Relaxed structures: LiCdGa2

One point defect at a time was put into LiCdGa2: Li vacancy (site 2 of 2); Ga vacancy (site 2 of 2); Ga-on-Cd antisite (site 2 of 2). The perfect cell has 24 atoms. Its lattice was held, and the atoms relaxed.

LiCdGa2 (P2/m), relaxed in PBEsol (VASP):
{"group": "P2/m", "cell": {"a": 4.907, "b": 5.801, "c": 7.519, "beta": 102.32}, "sites": [["Cd", "1e", 0.5, 0.5, 0], ["Cd", "2n", 0.2836, 0.5, 0.3345], ["Ga", "2i", 0, 0.2306, 0], ["Ga", "4o", 0.2045, 0.2324, 0.667], ["Li", "1d", 0.5, 0, 0], ["Li", "2m", 0.2882, 0, 0.3349]]}

A neutral Li vacancy (site 2 of 2) in LiCdGa2 (P2/m), 24-atom cell, relaxed in PBEsol (VASP):
{"group": "C2/m", "cell": {"a": 9.815, "b": 11.602, "c": 8.054, "beta": 114.22}, "sites": [["Cd", "4g", 0, 0.2651, 0], ["Cd", "8j", 0.2273, 0.2454, 0.6649], ["Ga", "8j", 0.0127, 0.384, 0.3319], ["Ga", "8j", 0.015, 0.1161, 0.3316], ["Ga", "8j", 0.2485, 0.3836, 0.9834], ["Li", "2a", 0, 0, 0], ["Li", "4i", 0.2268, 0.5, 0.6469], ["Li", "4i", 0.2493, 0.5, 0.2942]]}

A neutral Ga vacancy (site 2 of 2) in LiCdGa2 (P2/m), 24-atom cell, relaxed in PBEsol (VASP):
23
Lattice="-4.9057 5.8012 -0.1311 -4.9057 -5.8012 -0.1311 3.1063 0 7.4311" pbc="T T T"
Li -7.293 0.019 -0.153
Ga -4.906 -4.458 -0.131
Cd -7.289 -2.855 -0.125
Ga -4.906 1.44 -0.131
Ga -4.906 4.419 -0.131
Cd -4.111 -2.897 2.3
Ga -6.474 -1.385 2.257
Ga -1.64 -1.363 2.348
Li -4.111 -0.002 2.32
Ga -6.522 1.327 2.284
Ga -1.613 1.34 2.419
Cd -4.155 2.898 2.386
Li 0.792 -0.018 2.504
Li -7.498 -0.018 4.665
Ga -5.065 -1.363 4.821
Li -2.594 -0.002 4.849
Ga -5.092 1.34 4.75
Cd -2.55 2.898 4.783
Cd -2.594 -2.897 4.869
Ga -0.231 -1.385 4.912
Ga -0.183 1.327 4.885
Cd 0.584 -2.855 7.294
Li 0.588 0.019 7.322

A neutral Ga-on-Cd antisite (site 2 of 2) in LiCdGa2 (P2/m), 24-atom cell, relaxed in PBEsol (VASP):
{"group": "C2/m", "cell": {"a": 9.815, "b": 11.602, "c": 8.054, "beta": 114.22}, "sites": [["Cd", "2a", 0, 0, 0], ["Cd", "4i", 0.2235, 0, 0.6618], ["Cd", "4i", 0.2238, 0.5, 0.6719], ["Ga", "2b", 0, 0.5, 0], ["Ga", "8j", 0.0203, 0.1343, 0.3338], ["Ga", "8j", 0.0217, 0.3676, 0.331], ["Ga", "8j", 0.248, 0.3675, 0.0058], ["Li", "4g", 0, 0.253, 0], ["Li", "8j", 0.2249, 0.2505, 0.6655]]}
